Relaxed structures: TiMo3CN3

One point defect at a time was put into TiMo3CN3: Mo vacancy (site 2 of 3); Ti-on-Mo antisite (site 3 of 3). The perfect cell has 32 atoms. Its lattice was held, and the atoms relaxed.

A neutral Mo vacancy (site 2 of 3) in TiMo3CN3 (P3m1), 32-atom cell, relaxed in r2SCAN (VASP):
{"group": "P3m1", "cell": {"a": 5.752, "c": 11.212}, "sites": [["C", "1b", "1/3", "2/3", 0.1324], ["C", "3d", 0.3376, 0.1688, 0.1289], ["Mo", "1a", 0, 0, 0.017], ["Mo", "1a", 0, 0, 0.7448], ["Mo", "3d", 0.0015, 0.5007, 0.0035], ["Mo", "3d", 0.0026, 0.5013, 0.7461], ["Mo", "3d", 0.5026, 0.0051, 0.2523], ["N", "1b", "1/3", "2/3", 0.3754], ["N", "1c", "2/3", "1/3", 0.6239], ["N", "1c", "2/3", "1/3", 0.8661], ["N", "3d", 0.1662, 0.3325, 0.6229], ["N", "3d", 0.1666, 0.3332, 0.8647], ["N", "3d", 0.3499, 0.1749, 0.387], ["Ti", "1a", 0, 0, 0.4746], ["Ti", "3d", 0.501, 0.0019, 0.4991]]}

A neutral Mo vacancy (site 2 of 3) in TiMo3CN3 (P3m1), 32-atom cell, relaxed in PBEsol (VASP):
{"group": "P3m1", "cell": {"a": 5.706, "c": 11.159}, "sites": [["C", "1b", "1/3", "2/3", 0.1315], ["C", "3d", 0.3381, 0.1691, 0.1284], ["Mo", "1a", 0, 0, 0.0125], ["Mo", "1a", 0, 0, 0.7452], ["Mo", "3d", 0.0023, 0.5011, 0.7466], ["Mo", "3d", 0.5004, 0.0008, 0.0033], ["Mo", "3d", 0.5025, 0.005, 0.253], ["N", "1b", "1/3", "2/3", 0.3743], ["N", "1c", "2/3", "1/3", 0.6249], ["N", "1c", "2/3", "1/3", 0.8668], ["N", "3d", 0.166, 0.3321, 0.6238], ["N", "3d", 0.1665, 0.3329, 0.8661], ["N", "3d", 0.3511, 0.1755, 0.3846], ["Ti", "1a", 0, 0, 0.4765], ["Ti", "3d", 0.5011, 0.0021, 0.4993]]}

A neutral Ti-on-Mo antisite (site 3 of 3) in TiMo3CN3 (P3m1), 32-atom cell, relaxed in r2SCAN (VASP):
{"group": "P3m1", "cell": {"a": 5.752, "c": 11.212}, "sites": [["C", "1b", "1/3", "2/3", 0.1303], ["C", "3d", 0.3339, 0.167, 0.1294], ["Mo", "1a", 0, 0, 0.2508], ["Mo", "1a", 0, 0, 0.748], ["Mo", "3d", 0.0005, 0.5003, 0.0028], ["Mo", "3d", 0.001, 0.5005, 0.7475], ["Mo", "3d", 0.5008, 0.0017, 0.2523], ["N", "1b", "1/3", "2/3", 0.3779], ["N", "1c", "2/3", "1/3", 0.6236], ["N", "1c", "2/3", "1/3", 0.8674], ["N", "3d", 0.1657, 0.3315, 0.8682], ["N", "3d", 0.1667, 0.3335, 0.6234], ["N", "3d", 0.3339, 0.1669, 0.3769], ["Ti", "1a", 0, 0, 0.5002], ["Ti", "1a", 0, 0, 0.9995], ["Ti", "3d", 0.5002, 0.0004, 0.5004]]}

A neutral Ti-on-Mo antisite (site 3 of 3) in TiMo3CN3 (P3m1), 32-atom cell, relaxed in PBEsol (VASP):
{"group": "P3m1", "cell": {"a": 5.706, "c": 11.159}, "sites": [["C", "1b", "1/3", "2/3", 0.1295], ["C", "3d", 0.3339, 0.167, 0.1288], ["Mo", "1a", 0, 0, 0.2511], ["Mo", "1a", 0, 0, 0.7482], ["Mo", "3d", 0.0004, 0.5002, 0.0022], ["Mo", "3d", 0.0008, 0.5004, 0.7476], ["Mo", "3d", 0.5007, 0.0015, 0.2525], ["N", "1b", "1/3", "2/3", 0.3767], ["N", "1c", "2/3", "1/3", 0.6248], ["N", "1c", "2/3", "1/3", 0.868], ["N", "3d", 0.1658, 0.3316, 0.8687], ["N", "3d", 0.1667, 0.3334, 0.6247], ["N", "3d", 0.3338, 0.1669, 0.3759], ["Ti", "1a", 0, 0, 0.5002], ["Ti", "1a", 0, 0, 0.9991], ["Ti", "3d", 0.5001, 0.0003, 0.5004]]}
